Relaxed structures: ZrSnSe2Te2

Sheets with different numbers of (100) layers were taken from layered ZrSnSe2Te2, stacked as in the bulk. Indices refer to the conventional cell of the ordered crystal (Pm). Each sheet stands free in vacuum, and its atoms and in-plane lattice relaxed.

A sheet of ZrSnSe2Te2 (Pm), 1 layer, relaxed in PBE+D3(BJ) (VASP):
6
Lattice="6.956 0 0 0 3.8423 0 0 0 16.3967" pbc="T T F"
Te 1.481 1.921 6.464
Te 4.439 0 6.556
Sn 6.908 0 8.123
Zr 3.475 1.921 8.642
Se 5.829 1.921 9.809
Se 2.214 0 9.925

A sheet of ZrSnSe2Te2 (Pm), 2 layers, relaxed in PBE+D3(BJ) (VASP):
12
Lattice="6.958 0 0 0 3.8311 0 0 0 22.8304" pbc="T T F"
Te 1.473 1.916 6.443
Te 4.461 0 6.512
Sn 6.909 0 8.102
Zr 3.504 1.916 8.586
Se 5.837 1.916 9.806
Se 2.238 0 9.872
Te 1.37 1.916 12.944
Te 4.387 0 13.01
Sn 6.831 0 14.602
Zr 3.402 1.916 15.087
Se 5.753 1.916 16.282
Se 2.16 0 16.394
